Tetragonal Cd4N3 from first principles

This crystal was modelled from Mn4N3 (I4/mmm) by replacing Mn by Cd.

Method
VASP relaxed the cell in PBEsol, with PBE PAW potentials (N, Cd), a 520 eV cutoff, Gaussian smearing of 0.1 eV. A copy was also relaxed with the machine-learned potential SevenNet-l3i5.

Computing times, on virtual CPUs of a shared Intel Xeon server
Method | k-points | One run
PBEsol (VASP) | 14×14×14 | 3.2 min on 6 CPUs
SevenNet-l3i5 | n/a | 1.1 s on 1 CPU
One run is the wall time to compute the 7-atom cell from scratch, at fixed geometry with those k-points, plus any analysis of its bands, orbitals and charges, which differs between methods.

A machine-learned potential finds that this structure, once disturbed, distorts and gains at least 40 meV per atom. The density of states is a broadened average over interpolated bands, and can be 20% or more from the value at the Fermi level itself.

Structure
data_Cd4N3
_symmetry_space_group_name_H-M 'I4/mmm'
_symmetry_Int_Tables_number 139
_cell_length_a 4.651
_cell_length_b 4.651
_cell_length_c 9.436
_cell_angle_alpha 90
_cell_angle_beta 90
_cell_angle_gamma 90
loop_
_atom_site_label
_atom_site_fract_x
_atom_site_fract_y
_atom_site_fract_z
N1 0 0 0
N2 0 0.5 0.25
Cd1 0 0.5 0
Cd2 0 0 0.2469

Stability
At 0 K, SevenNet-l3i5 finds it unstable, with imaginary vibration in a supercell of 56 atoms (down to 227i cm⁻¹). In PBEsol it is unstable against its elements.

Properties
Method | Formation energy (eV/atom) | Volume per atom (Å³) | Bulk modulus (GPa) | Density of states at E_F (states/eV per atom)
PBEsol | 0.674 | 14.58 | n/a | 0.38
SevenNet-l3i5 | 0.738 | 15.52 | 75 | n/a

It has no band gap in PBEsol, and the states at the Fermi level are mainly N p.